Magnetic moments of Ho2GdFe2Ge7 (Amm2)

The starting structure is that of Ho3Co2Si7 (Amm2), with the Ho on one of its sites replaced by Gd, Si replaced by Ge, and Co replaced by Fe.

VASP relaxed the atoms and the lattice in PBE+U, with PBE PAW potentials (Fe_pv, Ge_d, Gd, Ho_3), a 520 eV cutoff, Gaussian smearing of 0.1 eV, U = 6 eV on Gd f and 6×6×6 k-points along the computed cell's own vectors. The spins are collinear and spin–orbit coupling is left out, so no moment has an orbital part. An atom's moment is the part within a sphere round it, so the atoms' moments needn't add up to the cell's. In a test, a search of spin orders like the one below ended with antiparallel spins for three in four known antiferromagnets, and with parallel ones for seven in eight ferromagnets.

Computing times, on virtual CPUs of a shared Intel Xeon server
Method | k-points | Work | Runs | Total CPU time
PBE+U (VASP) | 6×6×6 | 1 cell of 12 atoms, relaxed | 6 | 27 h
A total includes any relaxation, mostly from another method's geometry, and further runs for band edges, spin states, other properties or references, whose cells and meshes can differ.

The 4f electrons of Ho are frozen in the core, as in Ho³⁺, so no computed moment includes theirs. By Hund's rules the free ion has 10 μB, from spin and orbit together, and a crystal's field can lower that. The PBE+U formation energy is against the pure elements, each relaxed by the same method, and has no fitted corrections. In a test on known compounds, such values lay typically 0.05 eV per atom from measured enthalpies, and over 0.18 in one case of ten. It doesn't show whether the crystal is stable against other compounds.

The crystal is orthorhombic, Amm2 (No. 38), with a = 4.221 Å, b = 4.222 Å, c = 25.041 Å. These and the sites are of the conventional cell, and the computed one has 12 atoms.

Element | Site | Position | Spin moment in PBE+U, without the 4f electrons of Ho (μB)
Fe | 2a | 0, 0, 0.3438 | −0.20
Fe | 2a | 0, 0, 0.0900 | 0.06
Ge | 2a | 0, 0, 0.6280 | 0.00
Ge | 2a | 0, 0, 0.4363 | −0.01
Ge | 2b | 1/2, 0, 0.1280 | 0.00
Ge | 2a | 0, 0, 0.9984 | −0.01
Ge | 2a | 0, 0, 0.8053 | 0.00
Ge | 2b | 1/2, 0, 0.7168 | 0.01
Ge | 2b | 1/2, 0, 0.3053 | 0.00
Gd | 2b | 1/2, 0, 0.9015 | 6.92
Ho | 2b | 1/2, 0, 0.5332 | 0.00
Ho | 2a | 0, 0, 0.2167 | 0.00

Net spin moment of the 12-atom cell, without the 4f electrons of Ho: PBE+U gives 7.07 μB
Formation energy: PBE+U gives −0.535 eV/atom
Volume: PBE+U gives 18.59 Å³ per atom

In PBE+U the state given has antiparallel spins that don't cancel, and no gap or one of under 0.1 eV. Its spins started with sizes of 3 μB on Fe and 7 μB on Gd. The crystal was first relaxed from a start with the spin of Gd opposed to those of the 3d metals, and two other patterns of signs were then tried at that geometry. The first state is the one given. The nearest other had antiparallel spins that cancel, and lay 2 meV per atom of Gd above it. So small a difference leaves the true order open. The relaxation kept the symmetry of the atoms and their starting spins. Any distortions of under 0.02 Å were then averaged out.